Cubic Nb4Rh4BiSb3 from first principles

Nb4Rh4BiSb3 was modelled from NbRhSb (F-43m) by replacing 25% of the Sb by Bi in an ordered pattern.

How was it computed?
r2SCAN: meta-GGA DFT (our DFT code), gave the structure
HSE06: hybrid DFT (our DFT code), relaxed for itself
PBEsol: plane-wave DFT (our DFT code), relaxed for itself

Computing times, on virtual CPUs of a shared AMD EPYC server
Method | k-points | One run
r2SCAN (our DFT code) | 6×6×6 | 2.7 min on 1 CPU
PBEsol (our DFT code) | 6×6×6 | 2 min on 1 CPU
r2SCAN (our DFT code, second run) | 6×6×6 | 1.9 min on 1 CPU
HSE06 (our DFT code) | 6×6×6 | 89 s on 16 CPUs
PBEsol+DMFT (w2dynamics) | 6×6×6 | not given
One run is the wall time to compute the 12-atom cell from scratch, at fixed geometry with those k-points, plus any analysis of its bands, orbitals and charges, which differs between methods. DMFT's k-points and times are for primitive cells, which can have fewer atoms, and one run covers its bands and all the iterations of its loop.

r2SCAN tends to overstate a metal's moments. HSE06 tends to make a metal's bands too wide and its moments too large, so a GGA is often nearer to measurement. The spins were started parallel, and another order may lie lower.

Where are the atoms?
data_Nb4Rh4BiSb3
_symmetry_space_group_name_H-M 'P-43m'
_symmetry_Int_Tables_number 215
_cell_length_a 6.225
_cell_length_b 6.225
_cell_length_c 6.225
_cell_angle_alpha 90
_cell_angle_beta 90
_cell_angle_gamma 90
loop_
_atom_site_label
_atom_site_fract_x
_atom_site_fract_y
_atom_site_fract_z
Nb1 0 0 0
Nb2 0 0.5 0.5
Rh1 0.2393 0.2393 0.2393
Bi1 0.5 0.5 0.5
Sb1 0 0 0.5

What does the calculation predict?
Property | r2SCAN | HSE06 | PBEsol
Formation energy (eV/atom) | −0.370 | −0.489 | −0.273
Spin moment per atom (μB) | 0.33 | 0.33 | 0.25
Volume per atom (Å³) | 20.10 | 19.80 | 19.63
Bulk modulus (GPa) | n/a | n/a | 161

It has no band gap in r2SCAN, and the states at the Fermi level are mainly Nb d and Rh d. It has none in HSE06 either. Local-orbital PBEsol in the program SIESTA disagrees on the spin moment per atom, giving 0.00 μB. Dynamical mean-field theory (PBEsol+DMFT in w2dynamics; U = 3 eV and J = 0.48 eV on Nb d; a static U of 2 eV on Sb p) describes the paramagnet at 600 K. Such results depend on U and J, and some true Mott insulators stay metals. The paramagnet is a Fermi liquid. It has a mass enhancement of 1.3 and no large unscreened d moment.

What is known of its stability?
At 0 K, r2SCAN finds no imaginary vibration at the zone centre. Its r2SCAN energy of mixing from NbRhSb and NbRhBi in the F-43m structure is −7 meV/atom.